Relaxed structures: Ta2W3N5

Biaxial strain was applied to Ta2W3N5 in the (001) plane. Positive strain is tensile. Indices refer to the conventional cell of the ordered crystal (Amm2). On the hexagonal axes of the simpler crystal in which Ta and W aren't told apart, (001) is of the type {10-10}. The atoms and the rest of the lattice relaxed, so that the only stress is the imposed one.

Ta2W3N5 (Amm2), relaxed in PBEsol (VASP):
{"group": "Amm2", "cell": {"a": 2.872, "b": 2.876, "c": 24.976}, "sites": [["N", "2a", 0, 0, 0.1332], ["N", "2a", 0, 0, 0.3333], ["N", "2a", 0, 0, 0.5341], ["N", "2a", 0, 0, 0.7315], ["N", "2a", 0, 0, 0.9347], ["Ta", "2b", 0.5, 0, 0.4012], ["Ta", "2b", 0.5, 0, 0.7987], ["W", "2b", 0.5, 0, 0.0018], ["W", "2b", 0.5, 0, 0.1986], ["W", "2b", 0.5, 0, 0.5997]]}

Ta2W3N5 (Amm2), -1% biaxial strain in the (001) plane, relaxed in r2SCAN (VASP):
{"group": "Amm2", "cell": {"a": 2.859, "b": 2.861, "c": 25.258}, "sites": [["N", "2a", 0, 0, 0.1334], ["N", "2a", 0, 0, 0.3333], ["N", "2a", 0, 0, 0.534], ["N", "2a", 0, 0, 0.7316], ["N", "2a", 0, 0, 0.9346], ["Ta", "2b", 0.5, 0, 0.401], ["Ta", "2b", 0.5, 0, 0.7987], ["W", "2b", 0.5, 0, 0.0017], ["W", "2b", 0.5, 0, 0.1987], ["W", "2b", 0.5, 0, 0.5996]]}

Ta2W3N5 (Amm2), -1% biaxial strain in the (001) plane, relaxed in PBEsol (VASP):
{"group": "Amm2", "cell": {"a": 2.843, "b": 2.847, "c": 25.139}, "sites": [["N", "2a", 0, 0, 0.1333], ["N", "2a", 0, 0, 0.3334], ["N", "2a", 0, 0, 0.534], ["N", "2a", 0, 0, 0.7316], ["N", "2a", 0, 0, 0.9348], ["Ta", "2b", 0.5, 0, 0.401], ["Ta", "2b", 0.5, 0, 0.7987], ["W", "2b", 0.5, 0, 0.0016], ["W", "2b", 0.5, 0, 0.1986], ["W", "2b", 0.5, 0, 0.5997]]}

Ta2W3N5 (Amm2), +1% biaxial strain in the (001) plane, relaxed in r2SCAN (VASP):
{"group": "Amm2", "cell": {"a": 2.917, "b": 2.918, "c": 24.934}, "sites": [["N", "2a", 0, 0, 0.1332], ["N", "2a", 0, 0, 0.3331], ["N", "2a", 0, 0, 0.5342], ["N", "2a", 0, 0, 0.7314], ["N", "2a", 0, 0, 0.9347], ["Ta", "2b", 0.5, 0, 0.4013], ["Ta", "2b", 0.5, 0, 0.7986], ["W", "2b", 0.5, 0, 0.0021], ["W", "2b", 0.5, 0, 0.1986], ["W", "2b", 0.5, 0, 0.5996]]}

Ta2W3N5 (Amm2), +1% biaxial strain in the (001) plane, relaxed in PBEsol (VASP):
{"group": "Amm2", "cell": {"a": 2.9, "b": 2.905, "c": 24.814}, "sites": [["N", "2a", 0, 0, 0.1331], ["N", "2a", 0, 0, 0.3331], ["N", "2a", 0, 0, 0.5341], ["N", "2a", 0, 0, 0.7313], ["N", "2a", 0, 0, 0.9347], ["Ta", "2b", 0.5, 0, 0.4014], ["Ta", "2b", 0.5, 0, 0.7987], ["W", "2b", 0.5, 0, 0.0019], ["W", "2b", 0.5, 0, 0.1986], ["W", "2b", 0.5, 0, 0.5998]]}

Ta2W3N5 (Amm2), +2% biaxial strain in the (001) plane, relaxed in r2SCAN (VASP):
{"group": "Amm2", "cell": {"a": 2.946, "b": 2.947, "c": 24.77}, "sites": [["N", "2a", 0, 0, 0.133], ["N", "2a", 0, 0, 0.333], ["N", "2a", 0, 0, 0.5342], ["N", "2a", 0, 0, 0.7312], ["N", "2a", 0, 0, 0.9347], ["Ta", "2b", 0.5, 0, 0.4015], ["Ta", "2b", 0.5, 0, 0.7986], ["W", "2b", 0.5, 0, 0.0022], ["W", "2b", 0.5, 0, 0.1985], ["W", "2b", 0.5, 0, 0.5996]]}

Ta2W3N5 (Amm2), +2% biaxial strain in the (001) plane, relaxed in PBEsol (VASP):
{"group": "Amm2", "cell": {"a": 2.929, "b": 2.934, "c": 24.652}, "sites": [["N", "2a", 0, 0, 0.1329], ["N", "2a", 0, 0, 0.3331], ["N", "2a", 0, 0, 0.5341], ["N", "2a", 0, 0, 0.7312], ["N", "2a", 0, 0, 0.9348], ["Ta", "2b", 0.5, 0, 0.4015], ["Ta", "2b", 0.5, 0, 0.7987], ["W", "2b", 0.5, 0, 0.002], ["W", "2b", 0.5, 0, 0.1985], ["W", "2b", 0.5, 0, 0.5998]]}

Ta2W3N5 (Amm2), +2% biaxial strain in the (001) plane, other dimensions held, relaxed in r2SCAN (VASP):
{"group": "Amm2", "cell": {"a": 2.946, "b": 2.947, "c": 25.094}, "sites": [["N", "2a", 0, 0, 0.1332], ["N", "2a", 0, 0, 0.333], ["N", "2a", 0, 0, 0.5343], ["N", "2a", 0, 0, 0.7313], ["N", "2a", 0, 0, 0.9347], ["Ta", "2b", 0.5, 0, 0.4014], ["Ta", "2b", 0.5, 0, 0.7985], ["W", "2b", 0.5, 0, 0.0022], ["W", "2b", 0.5, 0, 0.1985], ["W", "2b", 0.5, 0, 0.5995]]}

Ta2W3N5 (Amm2), +2% biaxial strain in the (001) plane, other dimensions held, relaxed in PBEsol (VASP):
{"group": "Amm2", "cell": {"a": 2.929, "b": 2.934, "c": 24.976}, "sites": [["N", "2a", 0, 0, 0.1331], ["N", "2a", 0, 0, 0.3331], ["N", "2a", 0, 0, 0.5342], ["N", "2a", 0, 0, 0.7312], ["N", "2a", 0, 0, 0.9348], ["Ta", "2b", 0.5, 0, 0.4014], ["Ta", "2b", 0.5, 0, 0.7986], ["W", "2b", 0.5, 0, 0.002], ["W", "2b", 0.5, 0, 0.1985], ["W", "2b", 0.5, 0, 0.5997]]}
